Computed properties of MgZn5S3Se3 (Cm)

The starting structure is that of ZnS (P6_3mc), with 1/2 of the S replaced by Se and 1/6 of the Zn replaced by Mg in one ordered arrangement.

The geometry is from r2SCAN (our DFT code, 500 eV cutoff) under symmetry constraints. Values from PBEsol (our DFT code) and the machine-learned potential MACE-MPA-0 follow a separate relaxation.

Computing times, on virtual CPUs of a shared AMD EPYC server
Method | k-points | One run
r2SCAN (our DFT code) | 6×6×3 | 2.2 min on 1 CPU
r2SCAN (VASP) | 6×6×3 | not given
PBEsol (our DFT code) | 6×6×3 | 80 s on 1 CPU
TASK (VASP) | 6×6×3 | not given
MS2 (GPAW) | 6×6×3 | not given
r2SCAN50 (VASP) | 4×4×2 | not given
HSE06 (our DFT code) | 3×3×2 | 1.7 min on 1 CPU
MACE-MPA-0 | n/a | under 1 s on 1 CPU
One run is the wall time to compute the 12-atom cell from scratch, at fixed geometry with those k-points, plus any analysis of its bands, orbitals and charges, which differs between methods. Semilocal runs correct the energies, forces and stresses of HSE06 (our DFT code) for a coarse k-mesh, and a single run's time leaves them out.

The formation energy's elemental references include the S8 molecule.

The crystal is monoclinic (Cm). Its primitive cell in extended XYZ format, in Å:
12
Lattice="0 -3.9408 0 7.2947 -1.9704 0.0022 -2.5159 0 9.0409" pbc="T T T"
Mg 0.785 -1.97 8.604
S -0.941 -1.97 6.88
S 3.154 -3.941 0.971
S -0.155 -1.97 1.35
Zn 4.336 -3.941 8.059
Zn 1.022 -3.941 1.979
Zn 5.018 -3.941 2.412
Zn 2.68 -1.97 5
Zn -0.763 -3.941 5.597
Se 3.054 -1.97 7.42
Se 4.83 -1.97 3.846
Se 1.377 -3.941 4.4

Mg has 3 S at 2.43 to 2.44 and 1 Se at 2.56 Å.

Method | Formation energy (eV/atom) | Bulk modulus (GPa) | Shear modulus (GPa)
r2SCAN | −1.017 | n/a | n/a
PBEsol | −0.832 | 67 | 27
MACE-MPA-0 | −0.854 | 61 | 26

At 0 K, PBEsol finds no imaginary vibration at the zone centre.